Relaxed structures: CoGe

In CoGe, every Ge atom was replaced by Al or Si. Each began in the structure of CoGe, and the atoms and the lattice relaxed within its symmetry.

CoAl (P213), relaxed in PBE (VASP):
{"group": "P2_13", "cell": {"a": 4.592}, "sites": [["Al", "4a", 0.094, 0.406, 0.594], ["Co", "4a", 0.1065, 0.8935, 0.3936]]}

CoSi (P213), held on the lattice of CoGe, relaxed in PBE (VASP):
{"group": "P2_13", "cell": {"a": 4.636}, "sites": [["Co", "4a", 0.1186, 0.8814, 0.3814], ["Si", "4a", 0.0891, 0.4109, 0.5891]]}
